V4GeSn3 (Cm)

This crystal was derived from Si4GeSn3 (Cm; itself made from GeSi7 by substitution) by replacing Si by V.

How was it computed?
r2SCAN: meta-GGA DFT (VASP), gave the structure
PBEsol: plane-wave DFT (VASP), relaxed for itself
MACE-MPA-0: machine-learned potential, relaxed for itself

Computing times, on virtual CPUs of a shared Intel Xeon server
Method | k-points | One run
r2SCAN (VASP) | 7×7×7 | not given
r2SCAN (GPAW) | 7×7×7 | 5.2 min on 8 CPUs
PBEsol (VASP) | 7×7×7 | not given
r2SCAN+rVV10 (VASP) | 7×7×7 | not given
MACE-MPA-0 | n/a | under 1 s on 1 CPU
One run is the wall time to compute the 8-atom cell from scratch, at fixed geometry with those k-points, plus any analysis of its bands, orbitals and charges, which differs between methods.

An atom moved by 1.3 Å as the cell relaxed, so its bonds may not be those that it was built with. The cell's proportions changed by 68% as it relaxed. A machine-learned potential finds that this structure, once disturbed, distorts and gains at least 169 meV per atom. The density of states is a broadened average over interpolated bands, and can be 20% or more from the value at the Fermi level itself.

Where are the atoms?
Monoclinic, Cm (No. 8), with a = 8.365 Å, b = 5.557 Å, c = 6.893 Å, β = 97.0°
V 2a (0.226, 0, 0.171), 2a (0.368, 0, 0.879), 4b (0.130, 0.246, 0.871)
Ge 2a (0.885, 0, 0.935)
Sn 4b (0.339, 0.252, 0.529), 2a (0.583, 0, 0.215)

What does the calculation predict?
Formation energy (eV/atom): r2SCAN gives 0.320, PBEsol gives 0.259, MACE-MPA-0 gives 0.231
Volume per atom (Å³): r2SCAN gives 19.88, PBEsol gives 18.89, MACE-MPA-0 gives 19.46
Density of states at E_F (states/eV per atom): r2SCAN gives 0.82, PBEsol gives 0.92
Highest phonon at Γ (cm⁻¹): MACE-MPA-0 gives 255

It has no band gap in r2SCAN, and the states at the Fermi level are mainly V d.

What is known of its stability?
At 0 K, local-orbital PBEsol in the program CP2K finds it unstable, with imaginary vibration at the zone centre (down to 41i cm⁻¹). In r2SCAN it is unstable against its elements.